Computed properties of In3Ga3Al2P8 (C2)

This crystal was modelled from Ga3AlP4 (Pmm2; itself made from GaP by substitution) by replacing 50% of the Ga by In in an ordered pattern.

The geometry is from PBE (VASP, 450 eV cutoff) under symmetry constraints. Single-point runs followed with the hybrid HSE06@PBE (GPAW). Values from the machine-learned potential PET-OMat-S follow a separate relaxation.

Computing times, on virtual CPUs of a shared server
Method | k-points | One run
PBE (VASP) | 4×4×4 | not given
r2SCAN (VASP) | 4×4×4 | not given
HSE06@PBE (GPAW) | 3×3×2 | 2.7 min on 4 CPUs
PET-OMat-S | n/a | under 1 s on 1 CPU
One run is the wall time to compute the 16-atom cell from scratch, at fixed geometry with those k-points, plus any analysis of its bands, orbitals and charges, which differs between methods.

The formation energy's elemental references include orthorhombic P.

The crystal is monoclinic (C2). Its primitive cell in extended XYZ format, in Å:
16
Lattice="-5.6473 4.0174 0.0002 -5.6473 -4.0174 -0.0002 0 0.0003 8.0312" pbc="T T T"
Al -5.643 0 0
Al -11.294 0 0
P -6.965 -2.018 7.921
P -6.965 2.019 0.111
P -9.887 0.106 1.895
P -4.297 -0.108 2.003
P -7.086 -1.915 4.118
P -7.086 1.915 3.913
P -9.887 -0.106 6.136
P -4.297 0.108 6.028
In -2.824 2.004 1.97
In -0.001 0 4.016
In -2.824 -2.004 6.061
Ga -8.47 2.007 1.974
Ga -5.656 0 4.016
Ga -8.47 -2.007 6.057

Property | Method and value
Band gap (eV) | PBE gives 1.35, HSE06@PBE gives 2.10
Formation energy (eV/atom) | PBE gives −0.390, PET-OMat-S gives −0.392
Volume per atom (Å³) | PBE gives 22.78, PET-OMat-S gives 22.78
Bulk modulus (GPa) | PET-OMat-S gives 71

In PBE the gap is direct in this ordered cell; the valence edge is mainly P p; the conduction edge is mainly P s and Ga s.

At 0 K, PET-OMat-S finds no imaginary vibration in a supercell of 64 atoms. Its PBE energy of mixing from Ga3AlP4 and In3AlP4 in the Pmm2 structure is +8 meV/atom.